Crystal record: Sc6C2Bi3 (I4/mmm)

The starting structure is a calculated one from the Alexandria database (agm003348221).

r2SCAN: meta-GGA DFT (our DFT code), gave the structure
HSE06: hybrid DFT (our DFT code), at the r2SCAN geometry
PBEsol: plane-wave DFT (our DFT code), relaxed for itself

Computing times, on virtual CPUs of a shared AMD EPYC server
Method | k-points | One run
r2SCAN (our DFT code) | 8×8×8 | 1.8 min on 1 CPU
r2SCAN (VASP) | 8×8×8 | not given
PBEsol (our DFT code) | 8×8×8 | 68 s on 1 CPU
r2SCAN+SOC (our DFT code) | 8×8×8 | 3 min on 4 CPUs
HSE06 (our DFT code) | 8×8×8 | 71 s on 16 CPUs
HSE12s (our DFT code) | 8×8×8 | 2.5 min on 16 CPUs
One run is the wall time to compute the 11-atom cell from scratch, at fixed geometry with those k-points, plus any analysis of its bands, orbitals and charges, which differs between methods.

The formation energy's elemental references include diamond-cubic C. HSE06 tends to make a metal's bands too wide and its moments too large, so a GGA is often nearer to measurement. The density of states is a broadened average over interpolated bands, and can be 20% or more from the value at the Fermi level itself.

The crystal is tetragonal (I4/mmm). Its primitive cell in POSCAR format:
Sc6C2Bi3
1.0
0 -4.4626 0
-4.4626 0 0
2.2313 -2.2313 -12.0489
C Sc Bi
2 6 3
Direct
0.3998 0.6002 0.2004
0.6002 0.3998 0.7996
0.3128 0.6872 0.3743
0.6872 0.3128 0.6257
0.5861 0.9139 0.8278
0.4139 0.0861 0.1722
0.0861 0.4139 0.8278
0.9139 0.5861 0.1722
0 0 0
0.1836 0.8164 0.6327
0.8164 0.1836 0.3673

At 0 K, PBEsol finds no imaginary vibration at the zone centre.

Property | Method and value
Formation energy (eV/atom) | r2SCAN gives −0.805, PBEsol gives −0.680
Volume per atom (Å³) | r2SCAN gives 21.81, PBEsol gives 21.15
Bulk modulus (GPa) | PBEsol gives 78
Density of states within 0.4 eV of E_F (states/eV per atom) | r2SCAN gives 0.36, HSE06 gives 0.29, PBEsol gives 0.39
Shear modulus (GPa) | PBEsol gives 43
Debye temperature from elasticity (K) | PBEsol gives 308

It has no band gap in r2SCAN, and the states at the Fermi level are mainly Sc d. It has none in HSE06 or HSE12s either.